Al5P2As3 (R3m)

Al5P2As3 was derived from In5P2As3 (R3m; itself made from InAs by substitution) by replacing In by Al.

How was it computed?
Quantum ESPRESSO relaxed the cell in PBEsol, with GBRV 1.5 ultrasoft PBEsol pseudopotentials, cutoffs of 50 Ry for the orbitals and 400 Ry for the density, and Gaussian smearing of 0.02 eV. That geometry also served for the hybrid HSE03 (our DFT code). A copy was also relaxed with the machine-learned potential SevenNet-l3i5+D3(BJ).

Computing times, on virtual CPUs of a shared Intel Xeon (Granite Rapids) server
Method | k-points | One run
PBEsol (Quantum ESPRESSO) | 8×8×8 | not given
r2SCAN (our DFT code) | 8×8×8 | 80 s on 1 CPU
HSE03 (our DFT code) | 4×4×4 | 7.5 min on 1 CPU
SevenNet-l3i5+D3(BJ) | n/a | under 1 s on 1 CPU
One run is the wall time to compute the 10-atom cell from scratch, at fixed geometry with those k-points, plus any analysis of its bands, orbitals and charges, which differs between methods.

The formation energy's elemental references include orthorhombic P.

What does the calculation predict?
Property | PBEsol | HSE03 | SevenNet-l3i5+D3(BJ)
Band gap (eV) | 1.24 | 1.85 | n/a
Formation energy (eV/atom) | −0.486 | n/a | −0.502
Volume per atom (Å³) | 21.88 | n/a | 21.61
Bulk modulus (GPa) | n/a | n/a | 85

In PBEsol the gap is indirect; the valence edge is mainly As p; the conduction edge is mainly Al p. r2SCAN in our DFT code disagrees on the formation energy, giving −0.672 eV/atom.

What is known of its stability?
At 0 K, PBEsol in our DFT code finds no imaginary vibration at the zone centre.

Where are the atoms?
The crystal is trigonal, R3m (No. 160, hexagonal axes), with a = 3.955 Å, c = 48.451 Å. Its sites are P 3a (0, 0, 0.0005), 3a (0, 0, 0.7997); As 3a (0, 0, 0.3999), 3a (0, 0, 0.1991), 3a (0, 0, 0.6007); Al 3a (0, 0, 0.3492), 3a (0, 0, 0.7508), 3a (0, 0, 0.1484), 3a (0, 0, 0.5500), 3a (0, 0, 0.9516).